Relaxed structures: C4H6S4

In C4H6S4, every S atom was replaced by O, Se or Te. Each began in the structure of C4H6S4, and the atoms and the lattice relaxed within its symmetry.

C4H6S4 (P21/c), relaxed in r2SCAN+D3(BJ) (our DFT code):
{"group": "P2_1/c", "cell": {"a": 3.863, "b": 11.505, "c": 8.033, "beta": 98.65}, "sites": [["C", "4e", 0.081, 0.0061, 0.0904], ["C", "4e", 0.4523, 0.1253, 0.3524], ["H", "4e", 0.2403, 0.1163, 0.4267], ["H", "4e", 0.3739, 0.5505, 0.1266], ["H", "4e", 0.4055, 0.7058, 0.1146], ["S", "4e", 0.0615, 0.5984, 0.7288], ["S", "4e", 0.2853, 0.1383, 0.1332]]}

C4H6S4 (P21/c), relaxed in rVV10 (our DFT code):
{"group": "P2_1/c", "cell": {"a": 3.872, "b": 11.475, "c": 8.038, "beta": 98.14}, "sites": [["C", "4e", 0.0805, 0.006, 0.0902], ["C", "4e", 0.4553, 0.1256, 0.3543], ["H", "4e", 0.2428, 0.1157, 0.43], ["H", "4e", 0.3686, 0.5505, 0.126], ["H", "4e", 0.4037, 0.7072, 0.1128], ["S", "4e", 0.0604, 0.6, 0.7297], ["S", "4e", 0.2869, 0.1397, 0.1336]]}

C4H6S4 (P21/c), relaxed in vdW-DF2 (VASP):
{"group": "P2_1/c", "cell": {"a": 4.026, "b": 11.74, "c": 8.238, "beta": 99.37}, "sites": [["C", "4e", 0.0801, 0.0061, 0.0893], ["C", "4e", 0.4498, 0.1256, 0.352], ["H", "4e", 0.2477, 0.1158, 0.4244], ["H", "4e", 0.3783, 0.5535, 0.1271], ["H", "4e", 0.4168, 0.7056, 0.1166], ["S", "4e", 0.065, 0.5972, 0.7262], ["S", "4e", 0.2799, 0.1381, 0.133]]}

C4H6S4 (P21/c), relaxed in r2SCAN+rVV10 (our DFT code):
{"group": "P2_1/c", "cell": {"a": 3.84, "b": 11.482, "c": 8.022, "beta": 98.43}, "sites": [["C", "4e", 0.081, 0.0061, 0.0904], ["C", "4e", 0.453, 0.1253, 0.3528], ["H", "4e", 0.2383, 0.1168, 0.4271], ["H", "4e", 0.3734, 0.5499, 0.1259], ["H", "4e", 0.4029, 0.7059, 0.1141], ["S", "4e", 0.0598, 0.5988, 0.7289], ["S", "4e", 0.2875, 0.1383, 0.1332]]}

C4H6S4 (P21/c), relaxed in HSE06+D3(BJ) (our DFT code):
{"group": "P2_1/c", "cell": {"a": 3.876, "b": 11.496, "c": 8.023, "beta": 98.7}, "sites": [["C", "4e", 0.0812, 0.0064, 0.0904], ["C", "4e", 0.4497, 0.1257, 0.3507], ["H", "4e", 0.2394, 0.1162, 0.4254], ["H", "4e", 0.375, 0.5514, 0.1279], ["H", "4e", 0.4102, 0.7066, 0.1163], ["S", "4e", 0.0624, 0.5976, 0.7282], ["S", "4e", 0.2831, 0.1381, 0.1322]]}

C4H6O4 (P21/c), relaxed in r2SCAN+D3(BJ) (our DFT code):
{"group": "P2_1/c", "cell": {"a": 3.692, "b": 10.281, "c": 6.836, "beta": 100.0}, "sites": [["C", "4e", 0.0822, 0.0085, 0.1106], ["C", "4e", 0.4329, 0.1482, 0.3406], ["H", "4e", 0.2224, 0.1555, 0.4331], ["H", "4e", 0.3735, 0.5717, 0.1038], ["H", "4e", 0.431, 0.741, 0.167], ["O", "4e", 0.0443, 0.5693, 0.7377], ["O", "4e", 0.2649, 0.1193, 0.1374]]}

C4H6O4 (P21/c), relaxed in rVV10 (our DFT code):
{"group": "P2_1/c", "cell": {"a": 3.686, "b": 10.264, "c": 6.831, "beta": 99.47}, "sites": [["C", "4e", 0.0832, 0.0084, 0.1109], ["C", "4e", 0.4373, 0.1511, 0.3417], ["H", "4e", 0.2241, 0.1612, 0.4346], ["H", "4e", 0.3713, 0.5735, 0.1012], ["H", "4e", 0.4218, 0.7437, 0.169], ["O", "4e", 0.0466, 0.5703, 0.74], ["O", "4e", 0.2678, 0.121, 0.1367]]}

C4H6O4 (P21/c), relaxed in vdW-DF2 (VASP):
{"group": "P2_1/c", "cell": {"a": 3.756, "b": 10.378, "c": 6.912, "beta": 100.04}, "sites": [["C", "4e", 0.0812, 0.0092, 0.1105], ["C", "4e", 0.4348, 0.1535, 0.3417], ["H", "4e", 0.2242, 0.1639, 0.4303], ["H", "4e", 0.3766, 0.5779, 0.1002], ["H", "4e", 0.4303, 0.7446, 0.1719], ["O", "4e", 0.041, 0.5674, 0.7396], ["O", "4e", 0.2673, 0.1206, 0.1358]]}

C4H6O4 (P21/c), relaxed in r2SCAN+rVV10 (our DFT code):
{"group": "P2_1/c", "cell": {"a": 3.646, "b": 10.22, "c": 6.809, "beta": 99.63}, "sites": [["C", "4e", 0.0825, 0.0084, 0.1108], ["C", "4e", 0.4363, 0.1488, 0.3413], ["H", "4e", 0.2224, 0.158, 0.434], ["H", "4e", 0.3715, 0.571, 0.1026], ["H", "4e", 0.4216, 0.7414, 0.167], ["O", "4e", 0.0431, 0.5699, 0.7384], ["O", "4e", 0.2673, 0.1199, 0.1375]]}

C4H6O4 (P21/c), relaxed in HSE06+D3(BJ) (our DFT code):
{"group": "P2_1/c", "cell": {"a": 3.837, "b": 10.392, "c": 6.945, "beta": 101.65}, "sites": [["C", "4e", 0.0817, 0.0097, 0.1096], ["C", "4e", 0.4243, 0.1494, 0.334], ["H", "4e", 0.2229, 0.1582, 0.4231], ["H", "4e", 0.3851, 0.5753, 0.1052], ["H", "4e", 0.4453, 0.7412, 0.1744], ["O", "4e", 0.0451, 0.565, 0.7358], ["O", "4e", 0.2609, 0.1181, 0.1349]]}

C4H6Se4 (P21/c), relaxed in rVV10 (our DFT code):
{"group": "P2_1/c", "cell": {"a": 3.404, "b": 12.741, "c": 8.627, "beta": 99.55}, "sites": [["C", "4e", 0.071, 0.0055, 0.0807], ["C", "4e", 0.3575, 0.124, 0.3776], ["H", "4e", 0.1103, 0.1112, 0.4415], ["H", "4e", 0.4467, 0.5555, 0.1103], ["H", "4e", 0.4832, 0.6963, 0.0823], ["Se", "4e", 0.1459, 0.6089, 0.7184], ["Se", "4e", 0.1638, 0.1481, 0.1517]]}

C4H6Se4 (P21/c), relaxed in vdW-DF2 (VASP):
{"group": "P2_1/c", "cell": {"a": 3.533, "b": 13.175, "c": 8.977, "beta": 102.3}, "sites": [["C", "4e", 0.0653, 0.0055, 0.079], ["C", "4e", 0.3423, 0.1244, 0.3749], ["H", "4e", 0.1031, 0.1099, 0.4303], ["H", "4e", 0.4584, 0.5607, 0.1085], ["H", "4e", 0.4857, 0.1956, 0.4147], ["Se", "4e", 0.1476, 0.1461, 0.1499], ["Se", "4e", 0.148, 0.6053, 0.7162]]}

C4H6Se4 (P21/c), relaxed in r2SCAN+rVV10 (our DFT code):
{"group": "P2_1/c", "cell": {"a": 3.35, "b": 12.648, "c": 8.498, "beta": 98.45}, "sites": [["C", "4e", 0.0743, 0.0056, 0.081], ["C", "4e", 0.3703, 0.1236, 0.374], ["H", "4e", 0.1239, 0.1109, 0.4417], ["H", "4e", 0.4325, 0.5549, 0.1158], ["H", "4e", 0.4682, 0.696, 0.0872], ["Se", "4e", 0.1433, 0.6079, 0.7185], ["Se", "4e", 0.1736, 0.1468, 0.1501]]}

C4H6Se4 (P21/c), relaxed in HSE06+D3(BJ) (our DFT code) (doubtful: the cell's symmetry or starting geometry may have kept it from a lower structure):
{"group": "P2_1/c", "cell": {"a": 3.285, "b": 12.552, "c": 8.414, "beta": 98.0}, "sites": [["C", "4e", 0.0763, 0.0058, 0.0813], ["C", "4e", 0.3654, 0.1241, 0.3744], ["H", "4e", 0.1135, 0.1121, 0.4428], ["H", "4e", 0.4363, 0.5546, 0.1143], ["H", "4e", 0.4692, 0.6967, 0.0865], ["Se", "4e", 0.1473, 0.6081, 0.7188], ["Se", "4e", 0.1733, 0.147, 0.15]]}

C4H6Te4 (P21/c), relaxed in rVV10 (our DFT code):
{"group": "P2_1/c", "cell": {"a": 3.546, "b": 13.663, "c": 9.176, "beta": 98.58}, "sites": [["C", "4e", 0.0709, 0.006, 0.0726], ["C", "4e", 0.379, 0.1201, 0.3786], ["H", "4e", 0.134, 0.1069, 0.4354], ["H", "4e", 0.4358, 0.5557, 0.1138], ["H", "4e", 0.4649, 0.6856, 0.0775], ["Te", "4e", 0.1488, 0.6136, 0.7232], ["Te", "4e", 0.1938, 0.1539, 0.1464]]}

C4H6Te4 (P21/c), relaxed in vdW-DF2 (VASP):
{"group": "P2_1/c", "cell": {"a": 3.685, "b": 14.223, "c": 9.565, "beta": 101.41}, "sites": [["C", "4e", 0.0615, 0.0063, 0.0713], ["C", "4e", 0.3469, 0.1216, 0.3761], ["H", "4e", 0.1111, 0.1063, 0.4248], ["H", "4e", 0.4623, 0.5626, 0.1111], ["H", "4e", 0.4842, 0.1863, 0.4193], ["Te", "4e", 0.1498, 0.6085, 0.7226], ["Te", "4e", 0.1594, 0.1513, 0.1454]]}

C4H6Te4 (P21/c), relaxed in r2SCAN+rVV10 (our DFT code):
{"group": "P2_1/c", "cell": {"a": 3.48, "b": 13.562, "c": 9.029, "beta": 96.84}, "sites": [["C", "4e", 0.0755, 0.006, 0.0726], ["C", "4e", 0.3811, 0.1195, 0.3753], ["H", "4e", 0.1342, 0.1067, 0.4359], ["H", "4e", 0.4324, 0.5549, 0.1181], ["H", "4e", 0.4608, 0.685, 0.0821], ["Te", "4e", 0.1501, 0.6132, 0.7213], ["Te", "4e", 0.1999, 0.152, 0.1447]]}

C4H6Te4 (P21/c), relaxed in HSE06+D3(BJ) (our DFT code):
{"group": "P2_1/c", "cell": {"a": 3.407, "b": 13.302, "c": 8.834, "beta": 96.04}, "sites": [["C", "4e", 0.08, 0.0061, 0.073], ["C", "4e", 0.3879, 0.1199, 0.3777], ["H", "4e", 0.1356, 0.1072, 0.4404], ["H", "4e", 0.4246, 0.5537, 0.1164], ["H", "4e", 0.4496, 0.686, 0.0789], ["Te", "4e", 0.1575, 0.615, 0.7228], ["Te", "4e", 0.2113, 0.1535, 0.1452]]}

C4H6Se4 (P21/c), held on the lattice of C4H6S4, relaxed in r2SCAN+D3(BJ) (our DFT code):
{"group": "P2_1/c", "cell": {"a": 3.862, "b": 11.513, "c": 8.029, "beta": 98.61}, "sites": [["C", "4e", 0.0849, 0.0064, 0.0867], ["C", "4e", 0.4955, 0.1236, 0.3663], ["H", "4e", 0.2784, 0.1151, 0.4373], ["H", "4e", 0.3415, 0.5463, 0.1192], ["H", "4e", 0.352, 0.7012, 0.0959], ["Se", "4e", 0.0671, 0.6065, 0.7411], ["Se", "4e", 0.323, 0.1467, 0.1308]]}

C4H6Se4 (P21/c), held on the lattice of C4H6S4, relaxed in rVV10 (our DFT code):
{"group": "P2_1/c", "cell": {"a": 3.872, "b": 11.474, "c": 8.038, "beta": 98.12}, "sites": [["C", "4e", 0.0843, 0.0062, 0.0859], ["C", "4e", 0.4991, 0.6232, 0.1308], ["H", "4e", 0.2829, 0.1128, 0.4409], ["H", "4e", 0.3327, 0.5457, 0.1189], ["H", "4e", 0.3487, 0.7019, 0.0926], ["Se", "4e", 0.0661, 0.6093, 0.7426], ["Se", "4e", 0.3265, 0.1488, 0.1313]]}

C4H6Se4 (P21/c), held on the lattice of C4H6S4, relaxed in vdW-DF2 (VASP):
{"group": "P2_1/c", "cell": {"a": 4.028, "b": 11.744, "c": 8.23, "beta": 99.18}, "sites": [["C", "4e", 0.0833, 0.0063, 0.0846], ["C", "4e", 0.4975, 0.1232, 0.3677], ["H", "4e", 0.29, 0.1135, 0.4363], ["H", "4e", 0.3428, 0.5481, 0.1198], ["H", "4e", 0.3583, 0.6999, 0.0956], ["Se", "4e", 0.0693, 0.6065, 0.7404], ["Se", "4e", 0.3199, 0.1478, 0.1306]]}

C4H6Se4 (P21/c), held on the lattice of C4H6S4, relaxed in r2SCAN+rVV10 (our DFT code):
{"group": "P2_1/c", "cell": {"a": 3.839, "b": 11.483, "c": 8.024, "beta": 98.46}, "sites": [["C", "4e", 0.0851, 0.0063, 0.0866], ["C", "4e", 0.4967, 0.1235, 0.3667], ["H", "4e", 0.2767, 0.1153, 0.4373], ["H", "4e", 0.34, 0.5457, 0.1185], ["H", "4e", 0.3493, 0.7013, 0.0954], ["Se", "4e", 0.0659, 0.6071, 0.741], ["Se", "4e", 0.3262, 0.1467, 0.1307]]}

C4H6Se4 (P21/c), held on the lattice of C4H6S4, relaxed in HSE06+D3(BJ) (our DFT code):
{"group": "P2_1/c", "cell": {"a": 3.875, "b": 11.518, "c": 8.015, "beta": 98.62}, "sites": [["C", "4e", 0.0847, 0.0068, 0.0872], ["C", "4e", 0.4918, 0.124, 0.3648], ["H", "4e", 0.2757, 0.1157, 0.436], ["H", "4e", 0.3446, 0.547, 0.1193], ["H", "4e", 0.3568, 0.7018, 0.0977], ["Se", "4e", 0.0637, 0.6052, 0.7406], ["Se", "4e", 0.3217, 0.1459, 0.1299]]}
